Cubic TbCo7O12 from first principles

The starting structure is that of ErFe4Cu3O12 (Im-3), with Er replaced by Tb, Cu replaced by Co, and Fe replaced by Co.

VASP relaxed the atoms and the lattice in PBE+U, with PBE PAW potentials (O, Co, Tb_3), a 520 eV cutoff, Gaussian smearing of 0.05 eV, U = 3.32 eV on Co d and 5×5×5 k-points along the computed cell's own vectors. r2SCAN was run once at that geometry, with no U, from the same starting spins. The spins are collinear and spin–orbit coupling is left out, so no moment has an orbital part. An atom's moment is the part within a sphere round it, so the atoms' moments needn't add up to the cell's. In a test, such moments on V to Ni lay typically 0.2 to 0.4 μB from measured ordered moments. In a test, a search of spin orders like the one below ended with antiparallel spins for three in four known antiferromagnets, and with parallel ones for seven in eight ferromagnets.

Computing times, on virtual CPUs of a shared Intel Xeon server
Method | k-points | Work | Runs | Total CPU time
PBE+U (VASP) | 5×5×5 | 1 cell of 20 atoms, relaxed | 11 | 5.5 h
r2SCAN (VASP) | 5×5×5 | 1 cell of 20 atoms, fixed geometry | 1 | 56 min
A total includes any relaxation, mostly from another method's geometry, and further runs for band edges, spin states, other properties or references, whose cells and meshes can differ.

The 4f electrons of Tb are frozen in the core, as in Tb³⁺, so no computed moment includes theirs. By Hund's rules the free ion has 9 μB, from spin and orbit together, and a crystal's field can lower that. The PBE+U formation energy is against the pure elements, each relaxed by the same method but with no U on Co. It includes the fitted corrections of Wang et al. (2021) that the Materials Project uses: −0.687 eV for each O and −1.638 eV for each Co. In a test on known compounds, such values lay typically 0.05 eV per atom from measured enthalpies, and over 0.18 in one case of ten. It doesn't show whether the crystal is stable against other compounds.

The crystal is cubic (Im-3). Its 20-atom cell in JSON:
{"lattice_angstrom": [[-3.5826, 3.5826, 3.5826], [3.5826, -3.5826, 3.5826], [3.5826, 3.5826, -3.5826]], "species": ["O", "O", "O", "O", "O", "O", "O", "O", "O", "O", "O", "O", "Co", "Co", "Co", "Co", "Co", "Co", "Co", "Tb"], "fractional": [[0.1749, 0.868, 0.6931], [0.8251, 0.132, 0.3069], [0.8251, 0.5182, 0.6931], [0.1749, 0.4818, 0.3069], [0.868, 0.6931, 0.1749], [0.132, 0.3069, 0.8251], [0.5182, 0.6931, 0.8251], [0.4818, 0.3069, 0.1749], [0.6931, 0.1749, 0.868], [0.3069, 0.8251, 0.132], [0.6931, 0.8251, 0.5182], [0.3069, 0.1749, 0.4818], [0.0, 0.0, 0.5], [0.5, 0.0, 0.0], [0.0, 0.5, 0.0], [0.5, 0.5, 0.5], [0.5, 0.0, 0.5], [0.0, 0.5, 0.5], [0.5, 0.5, 0.0], [0.0, 0.0, 0.0]]}

Spin moments in μB, without the 4f electrons of Tb, in the same order of atoms:
PBE+U: 0.00 0.00 0.00 0.00 0.02 0.02 0.02 0.02 −0.02 −0.02 −0.02 −0.02 −0.01 −0.01 −0.01 −0.01 1.94 1.97 −1.95 0.02
r2SCAN: 0.02 0.02 0.02 0.02 0.01 0.01 0.01 0.01 −0.01 −0.01 −0.01 −0.01 −0.01 −0.01 −0.01 −0.01 1.86 1.90 −1.88 0.02

Property | Method and value
Net spin moment of the 20-atom cell, without the 4f electrons of Tb | PBE+U gives 2.00 μB, r2SCAN gives 2.00 μB
Formation energy | PBE+U gives −1.599 eV/atom
Volume | PBE+U gives 9.20 Å³ per atom

In PBE+U the state given has antiparallel spins that don't cancel, and a gap at the computed k-points. Its spins started with sizes of 4 μB on some of the Co. The crystal was first relaxed from a start with parallel spins, and one other pattern of signs was then tried at that geometry. That lay 32 meV per atom of Co below the first state, so it was relaxed in its turn and is the one given. The first had parallel spins, with a net moment of 6.00 μB for this cell. An order that wasn't tried may lie lower. The relaxation kept the symmetry of the atoms and their starting spins. Any distortions of under 0.02 Å were then averaged out.